Relaxed structures: TaNbMo8

Biaxial strain was applied to TaNbMo8 in the (100) plane. Positive strain is tensile. The atoms and the rest of the lattice relaxed, so that the only stress is the imposed one.

TaNbMo8 (P4/m), relaxed in r2SCAN (VASP):
{"group": "P4/m", "cell": {"a": 7.121, "c": 3.174}, "sites": [["Mo", "4j", 0.1965, 0.6004, 0], ["Mo", "4k", 0.101, 0.303, 0.5], ["Nb", "1a", 0, 0, 0], ["Ta", "1d", 0.5, 0.5, 0.5]]}

TaNbMo8 (P4/m), relaxed in PBEsol (VASP):
{"group": "P4/m", "cell": {"a": 7.063, "c": 3.154}, "sites": [["Mo", "4j", 0.1968, 0.6, 0], ["Mo", "4k", 0.1005, 0.3026, 0.5], ["Nb", "1a", 0, 0, 0], ["Ta", "1d", 0.5, 0.5, 0.5]]}

TaNbMo8 (P4/m), -1% biaxial strain in the (100) plane, relaxed in r2SCAN (VASP):
{"group": "P2/m", "cell": {"a": 7.05, "b": 3.143, "c": 7.186, "beta": 90.26}, "sites": [["Mo", "2m", 0.1962, 0, 0.3995], ["Mo", "2m", 0.3998, 0, 0.8032], ["Mo", "2n", 0.101, 0.5, 0.6973], ["Mo", "2n", 0.3032, 0.5, 0.1011], ["Nb", "1a", 0, 0, 0], ["Ta", "1h", 0.5, 0.5, 0.5]]}

TaNbMo8 (P4/m), -1% biaxial strain in the (100) plane, relaxed in PBEsol (VASP):
{"group": "P2/m", "cell": {"a": 6.992, "b": 3.122, "c": 7.129, "beta": 90.27}, "sites": [["Mo", "2m", 0.1964, 0, 0.3998], ["Mo", "2m", 0.4001, 0, 0.8029], ["Mo", "2n", 0.1006, 0.5, 0.6977], ["Mo", "2n", 0.3028, 0.5, 0.1006], ["Nb", "1a", 0, 0, 0], ["Ta", "1h", 0.5, 0.5, 0.5]]}

TaNbMo8 (P4/m), -0.5% biaxial strain in the (100) plane, relaxed in r2SCAN (VASP):
{"group": "P2/m", "cell": {"a": 7.086, "b": 3.158, "c": 7.154, "beta": 90.14}, "sites": [["Mo", "2m", 0.1963, 0, 0.3996], ["Mo", "2m", 0.3997, 0, 0.8033], ["Mo", "2n", 0.101, 0.5, 0.6971], ["Mo", "2n", 0.3031, 0.5, 0.101], ["Nb", "1a", 0, 0, 0], ["Ta", "1h", 0.5, 0.5, 0.5]]}

TaNbMo8 (P4/m), -0.5% biaxial strain in the (100) plane, relaxed in PBEsol (VASP):
{"group": "P2/m", "cell": {"a": 7.027, "b": 3.138, "c": 7.096, "beta": 90.15}, "sites": [["Mo", "2m", 0.1966, 0, 0.3999], ["Mo", "2m", 0.4, 0, 0.8031], ["Mo", "2n", 0.1005, 0.5, 0.6975], ["Mo", "2n", 0.3027, 0.5, 0.1005], ["Nb", "1a", 0, 0, 0], ["Ta", "1h", 0.5, 0.5, 0.5]]}

TaNbMo8 (P4/m), +0.5% biaxial strain in the (100) plane, relaxed in r2SCAN (VASP):
{"group": "P2/m", "cell": {"a": 7.086, "b": 3.19, "c": 7.157, "beta": 90.16}, "sites": [["Mo", "2m", 0.1964, 0, 0.3996], ["Mo", "2m", 0.3997, 0, 0.8033], ["Mo", "2n", 0.101, 0.5, 0.6971], ["Mo", "2n", 0.3032, 0.5, 0.101], ["Nb", "1a", 0, 0, 0], ["Ta", "1h", 0.5, 0.5, 0.5]]}

TaNbMo8 (P4/m), +0.5% biaxial strain in the (100) plane, relaxed in PBEsol (VASP):
{"group": "P2/m", "cell": {"a": 7.031, "b": 3.17, "c": 7.098, "beta": 90.14}, "sites": [["Mo", "2m", 0.1966, 0, 0.3999], ["Mo", "2m", 0.4, 0, 0.8031], ["Mo", "2n", 0.1005, 0.5, 0.6975], ["Mo", "2n", 0.3027, 0.5, 0.1005], ["Nb", "1a", 0, 0, 0], ["Ta", "1h", 0.5, 0.5, 0.5]]}

TaNbMo8 (P4/m), +1% biaxial strain in the (100) plane, relaxed in r2SCAN (VASP):
{"group": "P2/m", "cell": {"a": 7.052, "b": 3.206, "c": 7.193, "beta": 90.31}, "sites": [["Mo", "2m", 0.1962, 0, 0.3995], ["Mo", "2m", 0.3997, 0, 0.8031], ["Mo", "2n", 0.101, 0.5, 0.6972], ["Mo", "2n", 0.3033, 0.5, 0.1011], ["Nb", "1a", 0, 0, 0], ["Ta", "1h", 0.5, 0.5, 0.5]]}

TaNbMo8 (P4/m), +1% biaxial strain in the (100) plane, relaxed in PBEsol (VASP):
{"group": "P2/m", "cell": {"a": 7.0, "b": 3.185, "c": 7.133, "beta": 90.26}, "sites": [["Mo", "2m", 0.1965, 0, 0.3998], ["Mo", "2m", 0.4, 0, 0.8029], ["Mo", "2n", 0.1006, 0.5, 0.6976], ["Mo", "2n", 0.3029, 0.5, 0.1006], ["Nb", "1a", 0, 0, 0], ["Ta", "1h", 0.5, 0.5, 0.5]]}

TaNbMo8 (P4/m), +1% biaxial strain in the (100) plane, other dimensions held, relaxed in r2SCAN (VASP):
{"group": "P2/m", "cell": {"a": 7.121, "b": 3.206, "c": 7.192, "beta": 90.0}, "sites": [["Mo", "2m", 0.1963, 0, 0.6005], ["Mo", "2m", 0.3997, 0, 0.1966], ["Mo", "2n", 0.1011, 0.5, 0.3031], ["Mo", "2n", 0.3033, 0.5, 0.8988], ["Nb", "1a", 0, 0, 0], ["Ta", "1h", 0.5, 0.5, 0.5]]}

TaNbMo8 (P4/m), +1% biaxial strain in the (100) plane, other dimensions held, relaxed in PBEsol (VASP):
{"group": "P2/m", "cell": {"a": 7.063, "b": 3.185, "c": 7.133, "beta": 90.0}, "sites": [["Mo", "2m", 0.1966, 0, 0.6001], ["Mo", "2m", 0.4, 0, 0.1969], ["Mo", "2n", 0.1006, 0.5, 0.3027], ["Mo", "2n", 0.3028, 0.5, 0.8994], ["Nb", "1a", 0, 0, 0], ["Ta", "1h", 0.5, 0.5, 0.5]]}
